Relaxed structures: Mg7Al

One point defect at a time was put into Mg7Al: Mg vacancy (site 3 of 3); Al vacancy. The perfect cell has 48 atoms. Its lattice was held, and the atoms relaxed.

Mg7Al (P-6m2), relaxed in PBEsol (VASP):
{"group": "P-6m2", "cell": {"a": 6.247, "c": 5.102}, "sites": [["Al", "1a", 0, 0, 0], ["Mg", "1d", "1/3", "2/3", 0.5], ["Mg", "3j", 0.0008, 0.5004, 0], ["Mg", "3k", 0.3291, 0.1645, 0.5]]}

Mg7Al (P-6m2), relaxed in revPBE (SIESTA):
{"group": "P-6m2", "cell": {"a": 6.333, "c": 5.177}, "sites": [["Al", "1a", 0, 0, 0], ["Mg", "1d", "1/3", "2/3", 0.5], ["Mg", "3j", 0.0009, 0.5004, 0], ["Mg", "3k", 0.3293, 0.1647, 0.5]]}

A neutral Mg vacancy (site 3 of 3) in Mg7Al (P-6m2), 48-atom cell, relaxed in PBEsol (VASP):
{"group": "P-62m", "cell": {"a": 10.82, "c": 10.204}, "sites": [["Al", "6i", 0, 0.3302, 0.2491], ["Mg", "1b", 0, 0, 0.5], ["Mg", "2c", "1/3", "2/3", 0], ["Mg", "2d", "1/3", "2/3", 0.5], ["Mg", "3f", 0, 0.497, 0], ["Mg", "3g", 0, 0.4968, 0.5], ["Mg", "6i", 0, 0.836, 0.247], ["Mg", "6j", 0.1631, 0.3293, 0], ["Mg", "6k", 0.1652, 0.3327, 0.5], ["Mg", "12l", 0.1668, 0.6672, 0.2497]]}

A neutral Mg vacancy (site 3 of 3) in Mg7Al (P-6m2), 48-atom cell, relaxed in revPBE (SIESTA):
{"group": "P-62m", "cell": {"a": 10.968, "c": 10.353}, "sites": [["Al", "6i", 0, 0.3303, 0.2492], ["Mg", "1b", 0, 0, 0.5], ["Mg", "2c", "1/3", "2/3", 0], ["Mg", "2d", "1/3", "2/3", 0.5], ["Mg", "3f", 0, 0.497, 0], ["Mg", "3g", 0, 0.4969, 0.5], ["Mg", "6i", 0, 0.8359, 0.2472], ["Mg", "6j", 0.1636, 0.3297, 0], ["Mg", "6k", 0.1653, 0.3327, 0.5], ["Mg", "12l", 0.1669, 0.6672, 0.2498]]}

A neutral Al vacancy in Mg7Al (P-6m2), 48-atom cell, relaxed in PBEsol (VASP):
{"group": "P-62m", "cell": {"a": 10.82, "c": 10.204}, "sites": [["Al", "1b", 0, 0, 0.5], ["Al", "2c", "1/3", "2/3", 0], ["Al", "2d", "1/3", "2/3", 0.5], ["Mg", "3f", 0, 0.501, 0], ["Mg", "3g", 0, 0.5017, 0.5], ["Mg", "6i", 0, 0.1645, 0.2503], ["Mg", "6i", 0, 0.669, 0.2492], ["Mg", "6j", 0.1666, 0.3339, 0], ["Mg", "6k", 0.1663, 0.3329, 0.5], ["Mg", "12l", 0.1681, 0.5022, 0.2504]]}

A neutral Al vacancy in Mg7Al (P-6m2), 48-atom cell, relaxed in revPBE (SIESTA):
{"group": "P-62m", "cell": {"a": 10.968, "c": 10.353}, "sites": [["Al", "1b", 0, 0, 0.5], ["Al", "2c", "1/3", "2/3", 0], ["Al", "2d", "1/3", "2/3", 0.5], ["Mg", "3f", 0, 0.5007, 0], ["Mg", "3g", 0, 0.5011, 0.5], ["Mg", "6i", 0, 0.1645, 0.2506], ["Mg", "6i", 0, 0.6686, 0.2494], ["Mg", "6j", 0.1668, 0.3339, 0], ["Mg", "6k", 0.1664, 0.8336, 0.5], ["Mg", "12l", 0.1682, 0.5018, 0.2504]]}
